Computed properties of SnSrTi2O6 (P4/mmm)

SnSrTi2O6 was built from BaSrTi2O6 (P4/mmm; itself made from SrTiO3 by substitution) by replacing Ba by Sn.

How was it computed?
PBEsol: plane-wave DFT (GPAW), gave the structure
MACE-MPA-0+D3(BJ): machine-learned potential, relaxed for itself
r2SCAN: meta-GGA DFT (VASP), at the PBEsol geometry

Computing times, on virtual CPUs of a shared server
Method | k-points | One run
PBEsol (GPAW) | 4×4×6 | 2.3 min on 2 CPUs
r2SCAN (VASP) | 4×4×6 | not given
MACE-MPA-0+D3(BJ) | n/a | under 1 s on 1 CPU
One run is the wall time to compute the 10-atom cell from scratch, at fixed geometry with those k-points, plus any analysis of its bands, orbitals and charges, which differs between methods.

A machine-learned potential finds that this structure, once disturbed, distorts and gains at least 44 meV per atom.

Where are the atoms?
The crystal is tetragonal (P4/mmm). Its primitive cell in fractional coordinates:
a, b, c = 5.516, 5.516, 3.906 Å; α, β, γ = 90°, 90°, 90°
O 0.248 0.248 0.5
O 0 0.5 0
O 0.752 0.248 0.5
O 0.752 0.752 0.5
O 0.5 0 0
O 0.248 0.752 0.5
Ti 0 0.5 0.5
Ti 0.5 0 0.5
Sr 0 0 0
Sn 0.5 0.5 0

Ti has 6 O at 1.95 Å.

What does the calculation predict?
Band gap (eV): PBEsol gives 0.93, r2SCAN gives 1.22
Formation energy (eV/atom): PBEsol gives −2.748, MACE-MPA-0+D3(BJ) gives −2.904
Volume per atom (Å³): PBEsol gives 11.88, MACE-MPA-0+D3(BJ) gives 12.08
Harmonic-mean hole mass (m_e): PBEsol gives 0.44, r2SCAN gives 0.46
Highest TO phonon at Γ (cm⁻¹): PBEsol gives 793, MACE-MPA-0+D3(BJ) gives 760

In PBEsol the gap is indirect; the valence edge is mainly O p and Sn s; the conduction edge is mainly Ti d.

What is known of its stability?
At 0 K, PBEsol finds it unstable, with imaginary vibration at the zone centre (down to 159i cm⁻¹).